Relaxed structures: TiW2

Films of TiW2 with (100) faces were cut to different thicknesses. Each has the bulk's composition, and bare surfaces. The in-plane lattice was held at the bulk's, and all atoms relaxed.

The (100) surface of TiW2 (Fmmm), 4.7 Å film, relaxed in PBEsol:
9
Lattice="4.4909 0 0 -2.2455 6.6719 0 0 0 16.1386" pbc="T T F"
Ti 2.245 0 6.533
W 0 2.516 6.749
W 2.245 4.156 6.749
Ti 0 0 8.069
W 2.245 1.983 8.069
W 0 4.689 8.069
W 0 2.516 9.389
W 2.245 4.156 9.389
Ti 2.245 0 9.605

The (100) surface of TiW2 (Fmmm), 6.3 Å film, relaxed in PBEsol:
12
Lattice="4.4909 0 0 -2.2455 6.6719 0 0 0 17.7079" pbc="T T F"
Ti 2.245 0 6.448
W 0 2.217 6.72
W 2.245 4.455 6.72
W 2.245 2.224 8.003
W 0 4.448 8.003
Ti 0 0 8.054
Ti 2.245 0 9.653
W 0 2.224 9.705
W 2.245 4.448 9.705
W 2.245 2.217 10.988
W 0 4.455 10.988
Ti 0 0 11.26

The (100) surface of TiW2 (Fmmm), 7.8 Å film, relaxed in PBEsol:
15
Lattice="4.4909 0 0 -2.2455 6.6719 0 0 0 19.2772" pbc="T T F"
Ti 2.245 0 6.503
W 0 2.474 6.66
W 2.245 4.198 6.66
Ti 0 0 8.017
W 2.245 2.165 8.076
W 0 4.507 8.076
Ti 2.245 0 9.639
W 0 2.251 9.639
W 2.245 4.421 9.639
W 2.245 2.165 11.202
W 0 4.507 11.202
Ti 0 0 11.261
W 0 2.474 12.618
W 2.245 4.198 12.618
Ti 2.245 0 12.774
